Relaxed structures: CuBS2

The amount of Re in CuBS2 was varied, by putting it in place of one Cu atom in cells of 40 and 16 atoms. In each cell the atoms and the lattice relaxed.

Re substituting for Cu in CuBS2 (I-42d), 10% Re, spin-polarized, relaxed in r2SCAN:
{"group": "I-4", "cell": {"a": 11.2, "c": 9.021}, "sites": [["B", "2a", 0, 0, 0], ["B", "2d", 0, 0.5, 0.75], ["B", "8g", 0.1004, 0.8036, 0.2474], ["B", "8g", 0.1012, 0.2974, 0.5016], ["Cu", "2b", 0, 0, 0.5], ["Cu", "8g", 0.0993, 0.3042, 0.0046], ["Cu", "8g", 0.1014, 0.7987, 0.7504], ["Re", "2c", 0, 0.5, 0.25], ["S", "8g", 0.0292, 0.1388, 0.1243], ["S", "8g", 0.0382, 0.6745, 0.3714], ["S", "8g", 0.0616, 0.6281, 0.8755], ["S", "8g", 0.0696, 0.1603, 0.6262], ["S", "8g", 0.2294, 0.7411, 0.1232]]}

Re substituting for Cu in CuBS2 (I-42d), 10% Re, spin-polarized, relaxed in PBEsol:
{"group": "I-4", "cell": {"a": 11.086, "c": 9.002}, "sites": [["B", "2a", 0, 0, 0], ["B", "2d", 0, 0.5, 0.75], ["B", "8g", 0.1003, 0.8037, 0.2469], ["B", "8g", 0.1015, 0.2972, 0.5019], ["Cu", "2b", 0, 0, 0.5], ["Cu", "8g", 0.0987, 0.3049, 0.0058], ["Cu", "8g", 0.1016, 0.7985, 0.7504], ["Re", "2c", 0, 0.5, 0.25], ["S", "8g", 0.0303, 0.1391, 0.1243], ["S", "8g", 0.038, 0.6743, 0.3715], ["S", "8g", 0.0612, 0.6287, 0.8756], ["S", "8g", 0.0689, 0.1597, 0.6264], ["S", "8g", 0.2301, 0.7419, 0.1228]]}

Re substituting for Cu in CuBS2 (I-42d), 25% Re, relaxed in r2SCAN:
16
Lattice="2.4195 2.5234 4.4268 -2.4195 -2.5234 4.4268 5.0603 -5.265 0" pbc="T T T"
S 3.565 -3.976 1.065
S 1.49 -1.442 1.138
Cu 5.005 -2.687 2.222
Re 0.055 -2.578 2.551
S 3.816 -6.167 3.28
S 1.355 -4.254 3.28
S 3.718 -1.096 3.285
S 1.231 0.987 3.285
B 5.04 -5.184 4.43
Cu -2.268 -2.558 4.354
Cu 2.378 -2.597 4.354
B 4.97 -0.19 4.43
S 4.026 -3.921 5.492
S 1.041 -1.191 5.565
B 5.005 -2.687 6.607
B 0.055 -2.578 6.638

Re substituting for Cu in CuBS2 (I-42d), 25% Re, relaxed in PBEsol:
16
Lattice="2.3966 2.5156 4.4183 -2.3966 -2.5156 4.4183 4.9723 -5.2103 0" pbc="T T T"
S 3.521 -3.95 1.063
S 1.459 -1.43 1.138
Cu 4.928 -2.65 2.222
Re 0.045 -2.56 2.544
S 3.737 -6.106 3.295
S 1.325 -4.225 3.295
S 3.668 -1.08 3.276
S 1.215 0.99 3.276
Cu -2.242 -2.565 4.328
Cu 2.331 -2.556 4.328
B 4.954 -5.125 4.427
B 4.901 -0.175 4.427
S 3.937 -3.866 5.482
S 1.027 -1.175 5.557
B 0.045 -2.56 6.614
B 4.928 -2.65 6.584
